Relaxed structures: ScTaZnAs

In ScTaZnAs, every Zn atom was replaced by Al, Cd or Sn. Each began in the structure of ScTaZnAs, and the atoms and the lattice relaxed within its symmetry.

ScTaAlAs (Pmmn), unstable to distortion according to a learned potential, relaxed in PBEsol (VASP):
{"group": "Pmmn", "origin": 2, "cell": {"a": 3.392, "b": 5.319, "c": 8.324}, "sites": [["Al", "2b", 0.25, 0.75, 0.6102], ["As", "2b", 0.25, 0.75, 0.1265], ["Sc", "2a", 0.25, 0.25, 0.1198], ["Ta", "2a", 0.25, 0.25, 0.6442]]}

ScTaCdAs (Pmmn), unstable to distortion according to a learned potential, relaxed in PBEsol (VASP):
{"group": "Pmmn", "origin": 2, "cell": {"a": 3.422, "b": 5.415, "c": 8.639}, "sites": [["As", "2b", 0.25, 0.75, 0.1123], ["Cd", "2b", 0.25, 0.75, 0.5953], ["Sc", "2a", 0.25, 0.25, 0.1171], ["Ta", "2a", 0.25, 0.25, 0.6765]]}

ScTaSnAs (Pmmn), unstable to distortion according to a learned potential, relaxed in PBEsol (VASP):
{"group": "Pmmn", "origin": 2, "cell": {"a": 3.477, "b": 5.505, "c": 8.529}, "sites": [["As", "2b", 0.25, 0.75, 0.0871], ["Sc", "2a", 0.25, 0.25, 0.1419], ["Sn", "2b", 0.25, 0.75, 0.5705], ["Ta", "2a", 0.25, 0.25, 0.7039]]}

ScTaCdAs (Pmmn), held on the lattice of ScTaZnAs, relaxed in r2SCAN (VASP):
{"group": "Pmmn", "origin": 2, "cell": {"a": 3.587, "b": 5.304, "c": 7.847}, "sites": [["As", "2b", 0.25, 0.75, 0.1114], ["Cd", "2b", 0.25, 0.75, 0.5971], ["Sc", "2a", 0.25, 0.25, 0.1219], ["Ta", "2a", 0.25, 0.25, 0.6745]]}

ScTaCdAs (Pmmn), held on the lattice of ScTaZnAs, relaxed in PBEsol (VASP):
{"group": "Pmmn", "origin": 2, "cell": {"a": 3.553, "b": 5.268, "c": 7.773}, "sites": [["As", "2b", 0.25, 0.75, 0.1009], ["Cd", "2b", 0.25, 0.75, 0.589], ["Sc", "2a", 0.25, 0.25, 0.1307], ["Ta", "2a", 0.25, 0.25, 0.6833]]}
